Crystal record: HfRh2AsP (P3m1)

HfRh2AsP was derived from HfCo2P2 (P-3m1) by replacing Co by Rh, then making a 1 + 1 superlattice of P and As (0001) planes (on the ordered crystal's own axes).

How was it computed?
We optimised the atoms and lattice with plane-wave r2SCAN in VASP, keeping the symmetry. We then ran RPA@r2SCAN (VASP) on the result. For comparison we relaxed it with the machine-learned potential PET-OMat-S.

Computing times, on virtual CPUs of a shared Intel Xeon server
Method | k-points | One run
r2SCAN (VASP) | 12×12×7 | not given
r2SCAN (GPAW) | 12×12×7 | 2.6 min on 6 CPUs
TPSS (VASP) | 12×12×7 | not given
MVS (VASP) | 12×12×7 | not given
RPA@r2SCAN (VASP) | n/a | not given
PET-OMat-S | n/a | under 1 s on 1 CPU
One run is the wall time to compute the 5-atom cell from scratch, at fixed geometry with those k-points, plus any analysis of its bands, orbitals and charges, which differs between methods. The RPA's time for a cell covers about twenty starts of its program, on the primitive cell and several k-meshes, which count as one run.

The formation energy's elemental references include orthorhombic P. The RPA's numerical error is about 5 meV per atom in a crystal with a clear gap and 15 in one without, or at times three times that, so it doesn't resolve smaller differences. The density of states is a broadened average over interpolated bands, and can be 20% or more from the value at the Fermi level itself.

Where are the atoms?
data_HfRh2AsP
_symmetry_space_group_name_H-M 'P3m1'
_symmetry_Int_Tables_number 156
_cell_length_a 3.934
_cell_length_b 3.934
_cell_length_c 6.086
_cell_angle_alpha 90
_cell_angle_beta 90
_cell_angle_gamma 120
loop_
_atom_site_label
_atom_site_fract_x
_atom_site_fract_y
_atom_site_fract_z
As1 0.6667 0.3333 0.7556
P1 0.3333 0.6667 0.2518
Rh1 0.6667 0.3333 0.3418
Rh2 0.3333 0.6667 0.6373
Hf1 0 0 0.0135

What is known of its stability?
At 0 K, PET-OMat-S finds no imaginary vibration in a supercell of 40 atoms.

What does the calculation predict?
Formation energy (eV/atom): r2SCAN gives −0.883, RPA@r2SCAN gives −0.752, PET-OMat-S gives −0.766
Volume per atom (Å³): r2SCAN gives 16.32, PET-OMat-S gives 16.65
Bulk modulus (GPa): PET-OMat-S gives 159
Density of states within 0.4 eV of E_F (states/eV per atom): r2SCAN gives 0.49

It has no band gap in r2SCAN, and the states at the Fermi level are mainly Rh d and Hf d.